Computed properties of NaZnSn (P63/mmc)

NaZnSn was modelled from NaCuSn (P63/mmc; itself made from LaCuSi by substitution) by replacing Cu by Zn.

Method
We optimised the atoms and lattice with plane-wave PBE in GPAW, keeping the symmetry. For comparison we relaxed it with the machine-learned potential SevenNet-0.

Computing times, on virtual CPUs of a shared server
Method | k-points | One run
PBE (GPAW) | 10×10×6 | 2.8 min on 2 CPUs
SevenNet-0 | n/a | under 1 s on 1 CPU
One run is the wall time to compute the 6-atom cell from scratch, at fixed geometry with those k-points, plus any analysis of its bands, orbitals and charges, which differs between methods.

A machine-learned potential finds that this structure, once disturbed, distorts and gains at least 10 meV per atom. The density of states is a broadened average over interpolated bands, and can be 20% or more from the value at the Fermi level itself.

Structure
data_NaZnSn
_symmetry_space_group_name_H-M 'P63/mmc'
_symmetry_Int_Tables_number 194
_cell_length_a 4.752
_cell_length_b 4.752
_cell_length_c 7.118
_cell_angle_alpha 90
_cell_angle_beta 90
_cell_angle_gamma 120
loop_
_atom_site_label
_atom_site_fract_x
_atom_site_fract_y
_atom_site_fract_z
Na1 0 0 0
Zn1 0.6667 0.3333 0.25
Sn1 0.3333 0.6667 0.25

Properties
Method | Formation energy (eV/atom) | Volume per atom (Å³) | Bulk modulus (GPa) | Density of states at E_F (states/eV per atom)
PBE | −0.098 | 23.20 | n/a | 0.32
SevenNet-0 | −0.137 | 22.56 | 29 | n/a

It has no band gap in PBE.

Stability
At 0 K, SevenNet-0 finds it unstable, with imaginary vibration at the zone centre (down to 58i cm⁻¹).